FeCoP2O8 (P21/m)

The starting structure is Materials Project mp-775299.

Method
VASP relaxed the atoms and the lattice in PBE+U, with PBE PAW potentials (O, P, Fe_pv, Co), a 520 eV cutoff, Gaussian smearing of 0.05 eV, U = 5.3 eV on Fe d, U = 3.32 eV on Co d and 5×4×2 k-points along the computed cell's own vectors. r2SCAN was run once at that geometry, with no U, from the same starting spins. The spins are collinear and spin–orbit coupling is left out, so no moment has an orbital part. An atom's moment is the part within a sphere round it, so the atoms' moments needn't add up to the cell's. In a test, such moments on V to Ni lay typically 0.2 to 0.4 μB from measured ordered moments. In a test, a search of spin orders like the one below ended with antiparallel spins for three in four known antiferromagnets, and with parallel ones for seven in eight ferromagnets.

Computing times, on virtual CPUs of a shared Intel Xeon server
Method | k-points | Work | Runs | Total CPU time
PBE+U (VASP) | 5×4×2 | 1 cell of 24 atoms, relaxed | 15 | 10 h
r2SCAN (VASP) | 5×4×2 | 1 cell of 24 atoms, fixed geometry | 1 | 62 min
A total includes any relaxation, mostly from another method's geometry, and further runs for band edges, spin states, other properties or references, whose cells and meshes can differ.

The PBE+U formation energy is against the pure elements, each relaxed by the same method but with no U on Fe or Co. It includes the fitted corrections of Wang et al. (2021) that the Materials Project uses: −0.687 eV for each O, −2.256 eV for each Fe and −1.638 eV for each Co. In a test on known compounds, such values lay typically 0.05 eV per atom from measured enthalpies, and over 0.18 in one case of ten. It doesn't show whether the crystal is stable against other compounds.

Structure
The crystal is monoclinic, P21/m (No. 11), with a = 4.874 Å, b = 5.932 Å, c = 9.830 Å, β = 91.2°. These and the sites are of the conventional cell, and the computed one has 24 atoms.

Element | Site | Position | Spin moment in PBE+U (μB) | Spin moment in r2SCAN (μB)
O | 2e | 0.6467, 1/4, 0.0552 | 0.04 | 0.07
O | 2e | 0.2833, 1/4, 0.8722 | −0.18 | −0.20
O | 4f | 0.2585, 0.5460, 0.1698 | 0.00 | 0.01
O | 4f | 0.7468, 0.0476, 0.3349 | 0.00 | 0.01
O | 2e | 0.2084, 1/4, 0.3812 | 0.08 | 0.11
O | 2e | 0.1478, 3/4, 0.4394 | −0.17 | −0.19
P | 2e | 0.4040, 3/4, 0.0983 | 0.01 | 0.01
P | 2e | 0.0988, 3/4, 0.5948 | 0.00 | 0.00
Fe | 2e | 0.4535, 1/4, 0.2285 | 4.33 | 4.16
Co | 2e | 0.0365, 1/4, 0.7265 | −3.10 | −3.05

Results
Property | Method and value
Net spin moment of the 24-atom cell | PBE+U gives 2.00 μB, r2SCAN gives 1.99 μB
Formation energy | PBE+U gives −2.208 eV/atom
Volume | PBE+U gives 11.84 Å³ per atom

In PBE+U the state given has antiparallel spins that don't cancel, and a gap at the computed k-points. Its spins started with sizes of 5 μB on Fe and 4 μB on Co. The crystal was first relaxed from a start with parallel spins, and two other patterns of signs were then tried at that geometry. The lower lay 48 meV per atom of Co or Fe below the first state, so it was relaxed in its turn and is the one given. The first had parallel spins, with a net moment of 18.00 μB for this cell. An order that wasn't tried may lie lower. The same was done from low starting moments on Co, which ended 60 meV per atom higher, with no moment on Co. The relaxation kept the symmetry of the atoms and their starting spins. Any distortions of under 0.02 Å were then averaged out.